Orthorhombic Pb6CdHgSe2Te6 from first principles

This crystal was modelled from Pb3HgSeTe3 (Amm2; itself made from PbTe by substitution) by replacing 50% of the Hg by Cd in an ordered pattern.

Method
Structure relaxed by PBEsol in the program VASP. Also run on that structure: the hybrid HSE06 (VASP) and r2SCAN (VASP). Relaxed separately: the machine-learned potential PET-OMat-S.

Computing times, on virtual CPUs of a shared server
Method | k-points | One run
PBEsol (VASP) | 4×4×4 | 3.4 min on 6 CPUs
r2SCAN (VASP) | 4×4×4 | 8.5 min on 2 CPUs
HSE06 (VASP) | 2×2×2 | 2.5 min on 12 CPUs
PET-OMat-S | n/a | under 1 s on 1 CPU
One run is the wall time to compute the 16-atom cell from scratch, at fixed geometry with those k-points, plus any analysis of its bands, orbitals and charges, which differs between methods.

Spin-orbit coupling is left out of the properties listed below, though the crystal holds Hg, Pb and Te.

Structure
The crystal is orthorhombic (Imm2). Its primitive cell in fractional coordinates:
a, b, c = 8.869, 8.869, 8.869 Å; α, β, γ = 86.61°, 117.41°, 61.28°
Se 0.9765 0.0007 0.9772
Se 0.4779 0.4993 0.9772
Te 0.5008 0.0051 0.5059
Te 0.011 0.4949 0.5059
Te 0.4762 0.5209 0.4553
Te 0.9757 0.0197 0.456
Te 0.4762 0.9791 0.9971
Te 0.9757 0.4803 0.9955
Cd 0.0563 0.25 0.3063
Hg 0.5684 0.75 0.3184
Pb 0.4878 0.2603 0.2278
Pb 0.988 0.76 0.2278
Pb 0.4878 0.74 0.7481
Pb 0.988 0.2397 0.7481
Pb 0.5267 0.25 0.7767
Pb 0.0267 0.75 0.7767

Cd has 4 Te at 2.88 to 2.90 Å; Hg has 4 Te at 2.88 to 2.91 Å.

Properties
Band gap (eV): PBEsol gives 0.09, HSE06 gives 0.56, r2SCAN gives 0.28
Formation energy (eV/atom): PBEsol gives −0.331, PET-OMat-S gives −0.377
Volume per atom (Å³): PBEsol gives 31.66, PET-OMat-S gives 34.82
Bulk modulus (GPa): PET-OMat-S gives 23

The tight-binding model GFN1-xTB disagrees on the bulk modulus, giving 79 GPa.

Stability
At 0 K, PET-OMat-S finds no imaginary vibration at the zone centre.